Relaxed structures: La5P4Sb

One point defect at a time was put into La5P4Sb: P vacancy (site 1 of 2); La vacancy (next to 6 P); La vacancy (next to 5 P and 1 Sb). The perfect cell has 30 atoms. Its lattice was held, and the atoms relaxed.

A neutral P vacancy (site 1 of 2) in La5P4Sb (C2/m), 30-atom cell, relaxed in r2SCAN:
29
Lattice="7.2349 -6.5293 0.0052 7.2349 6.5293 0.0052 -5.2879 0 9.3166" pbc="T T T"
La 7.244 -2.192 0.02
La 7.244 2.192 0.02
P 5.295 -4.359 0.942
P 5.26 0 0.945
P 5.295 4.359 0.942
La 3.351 -2.272 1.7
La 3.351 2.272 1.7
La 10.52 0 1.782
P 8.584 -2.196 2.759
P 8.584 2.196 2.759
La 6.712 0 3.624
La 6.673 -4.27 3.711
La 6.673 4.27 3.711
Sb 4.553 -2.147 4.644
Sb -2.606 0 4.644
Sb 4.553 2.147 4.644
La 2.465 -4.352 5.655
La 2.465 4.352 5.655
La 2.488 0 5.848
P 0.591 -2.184 6.556
P 7.837 0 6.583
P 0.591 2.184 6.556
La 5.907 -2.176 7.549
La 5.907 2.176 7.549
La -1.331 0 7.562
P 3.887 -4.366 8.417
P 3.894 0 8.399
P 3.887 4.366 8.417
La 9.136 0 9.201

A neutral P vacancy (site 1 of 2) in La5P4Sb (C2/m), 30-atom cell, relaxed in PBEsol:
29
Lattice="7.1249 -6.4189 -0.0001 7.1249 6.4189 -0.0001 -5.2142 0 9.1775" pbc="T T T"
La 7.135 -2.153 0.014
La 7.135 2.153 0.014
P 5.22 -4.286 0.933
P 5.181 0 0.937
P 5.22 4.286 0.933
La 3.304 -2.233 1.665
La 10.364 0 1.74
La 3.304 2.233 1.665
P 8.465 -2.16 2.709
P 8.465 2.16 2.709
La 6.62 0 3.564
La 6.577 -4.194 3.651
La 6.577 4.194 3.651
Sb 4.48 -2.109 4.571
Sb -2.566 0 4.572
Sb 4.48 2.109 4.571
La 2.413 -4.279 5.567
La 2.413 4.279 5.567
La 2.433 0 5.757
P 0.566 -2.15 6.455
P 7.704 0 6.477
P 0.566 2.15 6.455
La 5.807 -2.138 7.436
La 5.807 2.138 7.436
La -1.319 0 7.452
P 3.82 -4.293 8.277
P 3.826 0 8.258
P 3.82 4.293 8.277
La 8.988 0 9.05

A neutral La vacancy (next to 6 P) in La5P4Sb (C2/m), 30-atom cell, relaxed in r2SCAN:
{"group": "C2/m", "cell": {"a": 14.47, "b": 13.059, "c": 10.713, "beta": 119.54}, "sites": [["La", "4g", 0, 0.33, 0], ["La", "4i", 0.1051, 0.5, 0.383], ["La", "4i", 0.2013, 0, 0.8128], ["La", "8j", 0.1063, 0.1649, 0.3843], ["La", "8j", 0.2107, 0.3367, 0.8151], ["P", "4i", 0.1009, 0.5, 0.9036], ["P", "4i", 0.2174, 0, 0.3206], ["P", "8j", 0.1026, 0.1773, 0.8903], ["P", "8j", 0.2006, 0.3326, 0.2946], ["Sb", "2c", 0, 0, 0.5], ["Sb", "4h", 0, 0.3318, 0.5]]}

A neutral La vacancy (next to 6 P) in La5P4Sb (C2/m), 30-atom cell, relaxed in PBEsol:
{"group": "C2/m", "cell": {"a": 14.25, "b": 12.838, "c": 10.555, "beta": 119.6}, "sites": [["La", "4g", 0, 0.3305, 0], ["La", "4i", 0.1051, 0.5, 0.3829], ["La", "4i", 0.2015, 0, 0.8128], ["La", "8j", 0.1071, 0.1651, 0.3855], ["La", "8j", 0.2103, 0.3368, 0.8149], ["P", "4i", 0.1007, 0.5, 0.9035], ["P", "4i", 0.2183, 0, 0.3204], ["P", "8j", 0.1017, 0.177, 0.8893], ["P", "8j", 0.2016, 0.3328, 0.2947], ["Sb", "2c", 0, 0, 0.5], ["Sb", "4h", 0, 0.3317, 0.5]]}

A neutral La vacancy (next to 5 P and 1 Sb) in La5P4Sb (C2/m), 30-atom cell, relaxed in r2SCAN:
29
Lattice="7.2349 -6.5293 0.0052 7.2349 6.5293 0.0052 -5.2879 0 9.3166" pbc="T T T"
P 5.26 -4.353 0.934
P 5.26 0.001 0.934
P 5.327 4.353 1.103
La 10.515 -0.035 1.675
La 3.28 2.211 1.67
La 3.309 -2.176 1.77
P 8.574 -2.176 2.746
P 1.392 -0.022 2.763
P 8.627 2.199 2.768
La 6.766 -4.396 3.62
La 6.766 0.043 3.62
La 6.761 4.353 3.663
Sb 11.803 -0.015 4.643
Sb 4.568 2.191 4.638
Sb 4.774 -2.176 4.89
La 2.489 -4.334 5.701
La 2.489 -0.019 5.701
La 2.351 4.353 5.693
P 7.896 0.118 6.48
P 0.661 2.058 6.475
P 0.59 -2.176 6.583
La -1.357 0.045 7.544
La 5.878 2.131 7.549
P 3.745 -4.497 8.438
P 3.745 0.144 8.438
P 3.903 4.353 8.406
La 1.983 -2.176 9.278
La 9.119 -0.053 9.301
La 1.884 2.229 9.296

A neutral La vacancy (next to 5 P and 1 Sb) in La5P4Sb (C2/m), 30-atom cell, relaxed in PBEsol:
29
Lattice="7.1249 -6.4189 -0.0001 7.1249 6.4189 -0.0001 -5.2142 0 9.1775" pbc="T T T"
P 5.183 -4.278 0.92
P 5.183 -0.001 0.92
P 5.24 4.279 1.072
La 10.351 -0.03 1.636
La 3.226 2.17 1.636
La 3.275 -2.14 1.758
P 8.448 -2.14 2.694
P 1.38 -0.023 2.716
P 8.505 2.162 2.716
La 6.655 -4.32 3.546
La 6.655 0.04 3.546
La 6.652 4.279 3.594
Sb 11.615 -0.014 4.557
Sb 4.49 2.153 4.557
Sb 4.789 -2.14 4.992
La 2.433 -4.258 5.59
La 2.433 -0.021 5.59
La 2.305 4.279 5.59
P 7.751 0.11 6.376
P 0.626 2.029 6.376
P 0.559 -2.14 6.477
La -1.352 0.036 7.424
La 5.773 2.103 7.423
P 3.68 -4.413 8.287
P 3.68 0.134 8.287
P 3.845 4.279 8.283
La 1.938 -2.14 9.125
La 8.976 -0.052 9.144
La 1.851 2.192 9.144
